Relaxed structures: HgZn5SeTe5

In HgZn5SeTe5, one Zn atom in 15 (site 2 of 5) was replaced by Li, Cu or Ga. All runs used one cell of 36 atoms, in which the atoms and the lattice relaxed.

Li substituting for Zn (site 2 of 5) in HgZn5SeTe5 (P3m1), 1 in 15, spin-polarized, relaxed in PBEsol:
{"group": "P31m", "cell": {"a": 7.393, "c": 21.257}, "sites": [["Hg", "3c", 0, 0.3272, 0.3336], ["Li", "1a", 0, 0, 0.1394], ["Se", "3c", 0, 0.3506, 0.1204], ["Te", "1a", 0, 0, 0.2725], ["Te", "1a", 0, 0, 0.6296], ["Te", "1a", 0, 0, 0.9648], ["Te", "2b", "1/3", "2/3", 0.2753], ["Te", "2b", "1/3", "2/3", 0.6301], ["Te", "2b", "1/3", "2/3", 0.9604], ["Te", "3c", 0, 0.3316, 0.796], ["Te", "3c", 0, 0.3337, 0.4642], ["Zn", "1a", 0, 0, 0.5058], ["Zn", "1a", 0, 0, 0.8416], ["Zn", "2b", "1/3", "2/3", 0.1469], ["Zn", "2b", "1/3", "2/3", 0.5063], ["Zn", "2b", "1/3", "2/3", 0.838], ["Zn", "3c", 0, 0.3325, 0.6726], ["Zn", "3c", 0, 0.3395, 0.0073]]}

Cu substituting for Zn (site 2 of 5) in HgZn5SeTe5 (P3m1), 1 in 15, spin-polarized, relaxed in PBEsol:
{"group": "P31m", "cell": {"a": 7.356, "c": 21.25}, "sites": [["Cu", "1a", 0, 0, 0.1467], ["Hg", "3c", 0, 0.676, 0.333], ["Se", "3c", 0, 0.6707, 0.1212], ["Te", "1a", 0, 0, 0.2679], ["Te", "1a", 0, 0, 0.6297], ["Te", "1a", 0, 0, 0.9628], ["Te", "2b", "1/3", "2/3", 0.2746], ["Te", "2b", "1/3", "2/3", 0.6293], ["Te", "2b", "1/3", "2/3", 0.962], ["Te", "3c", 0, 0.667, 0.7959], ["Te", "3c", 0, 0.6672, 0.4632], ["Zn", "1a", 0, 0, 0.5064], ["Zn", "1a", 0, 0, 0.8401], ["Zn", "2b", "1/3", "2/3", 0.1475], ["Zn", "2b", "1/3", "2/3", 0.5057], ["Zn", "2b", "1/3", "2/3", 0.8392], ["Zn", "3c", 0, 0.6657, 0.0072], ["Zn", "3c", 0, 0.6665, 0.6727]]}

Ga substituting for Zn (site 2 of 5) in HgZn5SeTe5 (P3m1), 1 in 15, spin-polarized, relaxed in PBEsol:
{"group": "P31m", "cell": {"a": 7.448, "c": 21.179}, "sites": [["Ga", "1a", 0, 0, 0.1462], ["Hg", "3c", 0, 0.666, 0.3336], ["Se", "3c", 0, 0.6475, 0.119], ["Te", "1a", 0, 0, 0.2756], ["Te", "1a", 0, 0, 0.6297], ["Te", "1a", 0, 0, 0.9644], ["Te", "2b", "1/3", "2/3", 0.2763], ["Te", "2b", "1/3", "2/3", 0.6302], ["Te", "2b", "1/3", "2/3", 0.9606], ["Te", "3c", 0, 0.6667, 0.4645], ["Te", "3c", 0, 0.6681, 0.7961], ["Zn", "1a", 0, 0, 0.5055], ["Zn", "1a", 0, 0, 0.8397], ["Zn", "2b", "1/3", "2/3", 0.1519], ["Zn", "2b", "1/3", "2/3", 0.5058], ["Zn", "2b", "1/3", "2/3", 0.8367], ["Zn", "3c", 0, 0.6624, 0.0035], ["Zn", "3c", 0, 0.6673, 0.6719]]}
